Relaxed structures: ZrNi2Si2

Films of ZrNi2Si2 with (100) faces were cut to different thicknesses. Each has the bulk's composition, and bare surfaces. Indices refer to the conventional cell of the ordered crystal (P4/nmm). The in-plane lattice was held at the bulk's, and all atoms relaxed.

The (100) surface of ZrNi2Si2 (P4/nmm), 3.8 Å film, relaxed in r2SCAN (VASP):
10
Lattice="3.8245 0 0 0 9.2305 0 0 0 14.9051" pbc="T T F"
Ni 1.912 5.606 6.336
Si 0 4.404 6.38
Si 1.912 7.97 6.374
Ni 0 9.158 6.696
Zr 1.912 2.424 6.965
Zr 0 6.806 7.94
Ni 1.912 0.073 8.209
Si 0 1.261 8.531
Si 1.912 4.826 8.525
Ni 0 3.624 8.569

The (100) surface of ZrNi2Si2 (P4/nmm), 3.8 Å film, relaxed in PBEsol (VASP):
10
Lattice="3.817 0 0 0 9.1877 0 0 0 14.9051" pbc="T T F"
Ni 1.908 5.583 6.332
Si 0 4.369 6.381
Si 1.908 7.942 6.355
Ni 0 9.139 6.689
Zr 1.908 2.4 6.986
Zr 0 6.788 7.919
Ni 1.908 0.048 8.216
Si 0 1.246 8.55
Si 1.908 4.819 8.524
Ni 0 3.605 8.573

The (100) surface of ZrNi2Si2 (P4/nmm), 5.7 Å film, relaxed in r2SCAN (VASP):
15
Lattice="3.8245 0 0 0 9.2305 0 0 0 16.8102" pbc="T T F"
Si 0 4.465 6.252
Ni 1.912 5.697 6.423
Si 1.912 7.993 6.511
Zr 1.912 2.41 6.662
Ni 0 9.183 6.686
Ni 1.912 0.031 8.405
Si 0 1.359 8.405
Ni 0 3.592 8.405
Si 1.912 4.709 8.405
Zr 0 6.924 8.405
Zr 1.912 2.41 10.148
Ni 0 9.183 10.125
Si 1.912 7.993 10.299
Ni 1.912 5.697 10.387
Si 0 4.465 10.558

The (100) surface of ZrNi2Si2 (P4/nmm), 5.7 Å film, relaxed in PBEsol (VASP):
15
Lattice="3.817 0 0 0 9.1877 0 0 0 16.8102" pbc="T T F"
Si 0 4.439 6.251
Ni 1.908 5.669 6.416
Si 1.908 7.951 6.513
Zr 1.908 2.394 6.673
Ni 0 9.147 6.685
Ni 1.908 0.03 8.405
Si 0 1.358 8.405
Ni 0 3.582 8.405
Si 1.908 4.699 8.405
Zr 0 6.89 8.405
Zr 1.908 2.394 10.138
Ni 0 9.147 10.125
Si 1.908 7.951 10.297
Ni 1.908 5.669 10.394
Si 0 4.439 10.559

The (100) surface of ZrNi2Si2 (P4/nmm), 7.6 Å film, relaxed in r2SCAN (VASP):
20
Lattice="3.8245 0 0 0 9.2305 0 0 0 18.7153" pbc="T T F"
Si 0 4.445 6.346
Ni 1.912 5.735 6.31
Si 1.912 8.073 6.486
Zr 1.912 2.321 6.703
Ni 0 9.214 6.714
Si 1.912 4.647 8.237
Zr 0 6.873 8.288
Ni 1.912 0.025 8.444
Si 0 1.323 8.488
Ni 0 3.532 8.506
Ni 1.912 5.698 10.209
Si 1.912 7.908 10.228
Ni 0 9.205 10.271
Zr 1.912 2.357 10.427
Si 0 4.583 10.478
Ni 1.912 0.016 12.001
Zr 0 6.909 12.012
Si 0 1.157 12.23
Ni 0 3.495 12.405
Si 1.912 4.786 12.369

The (100) surface of ZrNi2Si2 (P4/nmm), 7.6 Å film, relaxed in PBEsol (VASP):
20
Lattice="3.817 0 0 0 9.1877 0 0 0 18.7153" pbc="T T F"
Si 0 4.413 6.335
Ni 1.908 5.7 6.319
Si 1.908 8.019 6.495
Zr 1.908 2.31 6.714
Ni 0 9.172 6.708
Si 1.908 4.629 8.252
Zr 0 6.842 8.298
Ni 1.908 0.024 8.44
Si 0 1.315 8.49
Ni 0 3.515 8.494
Ni 1.908 5.673 10.221
Si 1.908 7.873 10.226
Ni 0 9.164 10.275
Zr 1.908 2.346 10.417
Si 0 4.559 10.463
Ni 1.908 0.016 12.007
Zr 0 6.878 12.001
Si 0 1.168 12.22
Ni 0 3.488 12.397
Si 1.908 4.775 12.38
